Computed properties of ZnSiSbAs (Pc)

This crystal was built from ZnSiAs2 (I-42d) by making a 2 + 2 superlattice of As and Sb (110) planes.

How was it computed?
Structure relaxed by HSE06 in the program VASP. Relaxed separately: r2SCAN (VASP) and the machine-learned potential PET-OMat-S.

Computing times, on virtual CPUs of a shared Intel Xeon server
Method | k-points | One run
HSE06 (VASP) | 2×2×2 | not given
r2SCAN (VASP) | 4×4×3 | not given
TASK (GPAW) | 4×4×3 | 32 min on 8 CPUs
TASK (GPAW, second run) | 4×4×3 | 30 min on 8 CPUs
M06-2X (VASP) | 2×2×2 | not given
PET-OMat-S | n/a | under 1 s on 1 CPU
One run is the wall time to compute the 16-atom cell from scratch, at fixed geometry with those k-points, plus any analysis of its bands, orbitals and charges, which differs between methods. Semilocal runs correct the energies, forces and stresses of HSE06 (VASP) for a coarse k-mesh, and a single run's time leaves them out.

Spin-orbit coupling is left out of the properties listed below, though the crystal holds Sb. The HSE06 k-mesh is coarse, which can put its gap about 0.05 eV off.

What does the calculation predict?
Property | HSE06 | r2SCAN | PET-OMat-S
Band gap (eV) | 1.34 | 0.91 | n/a
Formation energy (eV/atom) | −0.140 | −0.123 | −0.054
Volume per atom (Å³) | 24.44 | 24.36 | 25.12
Bulk modulus (GPa) | n/a | n/a | 56

M06-2X typically makes a semiconductor's gap 2.3 eV too wide. The hybrid M06-2X in the program VASP disagrees on the band gap, giving 3.41 eV. LDA in the program GPAW disagrees on the band gap, giving 0.42 eV.

What is known of its stability?
At 0 K, PET-OMat-S finds no imaginary vibration at the zone centre.

Where are the atoms?
The crystal is monoclinic (Pc). Its primitive cell in POSCAR format:
ZnSiSbAs
1.0
2.1899 -6.6937 0
-7.0403 -0.0124 0
0 0 -8.2915
Si Zn Sb As
4 4 4 4
Direct
0.9901 0.5046 0.7642
0.5099 0.9953 0.2383
0.5099 0.4953 0.0117
0.9901 0.0046 0.4858
0.489 0.0137 0.7659
0.0099 0.4878 0.2366
0.0099 0.9878 0.0134
0.489 0.5137 0.4841
0.3716 0.6244 0.7605
0.8775 0.6234 0.4977
0.8775 0.1234 0.7523
0.3716 0.1244 0.4895
0.8676 0.1141 0.2483
0.3846 0.1368 0.017
0.3846 0.6368 0.233
0.8676 0.6141 0.0017